Crystal record: Pd4Ag5Sn3 (P3m1)

This crystal was built from Ni4Cu5Sn3 (P3m1; itself made from Cu3Sn by substitution) by replacing Cu by Ag, then replacing Ni by Pd.

How was it computed?
VASP relaxed the cell in PBEsol, with PBE PAW potentials (Pd, Ag, Sn_d), a 450 eV cutoff, Gaussian smearing of 0.1 eV. A copy was also relaxed with the machine-learned potential MACE-MPA-0.

Computing times, on virtual CPUs of a shared server
Method | k-points | One run
PBEsol (VASP) | 8×8×3 | 2.5 min on 2 CPUs
MACE-MPA-0 | n/a | under 1 s on 1 CPU
One run is the wall time to compute the 12-atom cell from scratch, at fixed geometry with those k-points, plus any analysis of its bands, orbitals and charges, which differs between methods.

A machine-learned potential finds that this structure, once disturbed, distorts and gains at least 24 meV per atom. The density of states is a broadened average over interpolated bands, and can be 20% or more from the value at the Fermi level itself.

Where are the atoms?
The crystal is trigonal (P3m1). Its primitive cell in POSCAR format:
Pd4Ag5Sn3
1.0
4.5795 0 0
-2.2898 3.966 0
0 0 11.2204
Pd Ag Sn
4 5 3
Direct
0.6667 0.3333 0.4069
0.3333 0.6667 0.5862
0.6667 0.3333 0.1602
0.3333 0.6667 0.0845
0.3333 0.6667 0.8349
0 0 0.7559
0.6667 0.3333 0.9106
0 0 0.5035
0 0 0.2568
0 0 0.015
0.6667 0.3333 0.6495
0.3333 0.6667 0.3361

What does the calculation predict?
Property | Method and value
Formation energy (eV/atom) | PBEsol gives −0.238, MACE-MPA-0 gives −0.225
Volume per atom (Å³) | PBEsol gives 16.98, MACE-MPA-0 gives 18.01
Density of states within 0.4 eV of E_F (states/eV per atom) | PBEsol gives 0.36

It has no band gap in PBEsol.

What is known of its stability?
At 0 K, MACE-MPA-0 finds almost no stiffness against one strain.